Crystal record: C12H12Br2Cl2AgN2 (P-1)

This crystal was derived from C12H12Br2Cl2CuN2 (P-1) by replacing Cu by Ag.

Method
The geometry is from r2SCAN+D3(BJ) (our DFT code, 500 eV cutoff) under symmetry constraints. Values from the hybrid HSE06+D3(BJ) (our DFT code) follow a separate relaxation.

Computing times, on virtual CPUs of a shared AMD EPYC server
Method | k-points | One run
r2SCAN+D3(BJ) (our DFT code) | 6×5×4 | 1.7 min on 2 CPUs
r2SCAN+D3(BJ) (VASP) | 6×5×4 | not given
MVS (VASP) | 6×5×4 | not given
r2SCAN+D4 (our DFT code) | 6×5×4 | 1.8 min on 4 CPUs
HSE06+D3(BJ) (our DFT code) | 6×5×4 | 94 s on 8 CPUs
One run is the wall time to compute the 31-atom cell from scratch, at fixed geometry with those k-points, plus any analysis of its bands, orbitals and charges, which differs between methods.

The formation energy's elemental references include the Br2 molecule and diamond-cubic C. HSE06+D3(BJ) (our DFT code): In tests on layered crystals, this functional made a layer's own lattice about 1% too small, and put the layers about 3% too close. HSE06+D3(BJ) tends to make a metal's bands too wide and its moments too large, so a GGA is often nearer to measurement. The density of states is a broadened average over interpolated bands, and can be 20% or more from the value at the Fermi level itself.

Structure
Triclinic, P-1 (No. 2), with a = 6.221 Å, b = 7.260 Å, c = 9.659 Å, α = 73.0°, β = 89.0°, γ = 66.5°
H 2i (0.797, 0.206, 0.425), 2i (0.125, 0.041, 0.058), 2i (0.139, 0.003, 0.747), 2i (0.647, 0.779, 0.071), 2i (0.684, 0.537, 0.045), 2i (0.542, 0.227, 0.061)
C 2i (0.155, 0.372, 0.228), 2i (0.912, 0.217, 0.340), 2i (0.200, 0.267, 0.123), 2i (0.092, 0.130, 0.135), 2i (0.946, 0.104, 0.242), 2i (0.360, 0.296, 0.010)
N 2i (0.018, 0.347, 0.333)
Cl 2i (0.282, 0.544, 0.229)
Ag 1g (0, 1/2, 1/2)
Br 2i (0.407, 0.214, 0.626)

Properties
Property | r2SCAN+D3(BJ) | HSE06+D3(BJ)
Formation energy (eV/atom) | −0.145 | −0.099
Volume per atom (Å³) | 12.26 | 12.35
Density of states within 0.4 eV of E_F (states/eV per atom) | 0.09 | 0.09

It has no band gap in r2SCAN+D3(BJ), and the states at the Fermi level are mainly Br p and Ag d. It has none in HSE06+D3(BJ) either.